Relaxed structures: VNiSi

In VNiSi, every Ni atom was replaced by Ti, Ru or Pt. Each began in the structure of VNiSi, and the atoms and the lattice relaxed within its symmetry.

VNiSi (F-43m), spin-polarized, relaxed in r2SCAN (GPAW):
{"group": "F-43m", "cell": {"a": 5.459}, "sites": [["Ni", "4a", 0, 0, 0], ["Si", "4d", 0.25, 0.25, 0.75], ["V", "4c", 0.25, 0.25, 0.25]]}

VTiSi (F-43m), spin-polarized, unstable to distortion according to a learned potential, relaxed in r2SCAN (GPAW) (doubtful):
{"group": "F-43m", "cell": {"a": 6.024}, "sites": [["Si", "4d", 0.25, 0.25, 0.75], ["Ti", "4a", 0, 0, 0], ["V", "4c", 0.25, 0.25, 0.25]]}

VRuSi (F-43m), relaxed in PBEsol (VASP):
{"group": "F-43m", "cell": {"a": 5.659}, "sites": [["Ru", "4a", 0, 0, 0], ["Si", "4d", 0.25, 0.25, 0.75], ["V", "4c", 0.25, 0.25, 0.25]]}

VRuSi (F-43m), relaxed in r2SCAN (GPAW):
{"group": "F-43m", "cell": {"a": 5.698}, "sites": [["Ru", "4a", 0, 0, 0], ["Si", "4d", 0.25, 0.25, 0.75], ["V", "4c", 0.25, 0.25, 0.25]]}

VPtSi (F-43m), spin-polarized, relaxed in PBEsol (VASP):
{"group": "F-43m", "cell": {"a": 5.759}, "sites": [["Pt", "4a", 0, 0, 0], ["Si", "4d", 0.25, 0.25, 0.75], ["V", "4c", 0.25, 0.25, 0.25]]}

VRuSi (F-43m), held on the lattice of VNiSi, relaxed in PBEsol (VASP):
{"group": "F-43m", "cell": {"a": 5.42}, "sites": [["Ru", "4a", 0, 0, 0], ["Si", "4d", 0.25, 0.25, 0.75], ["V", "4c", 0.25, 0.25, 0.25]]}

VRuSi (F-43m), held on the lattice of VNiSi, relaxed in r2SCAN (GPAW):
{"group": "F-43m", "cell": {"a": 5.459}, "sites": [["Ru", "4a", 0, 0, 0], ["Si", "4d", 0.25, 0.25, 0.75], ["V", "4c", 0.25, 0.25, 0.25]]}
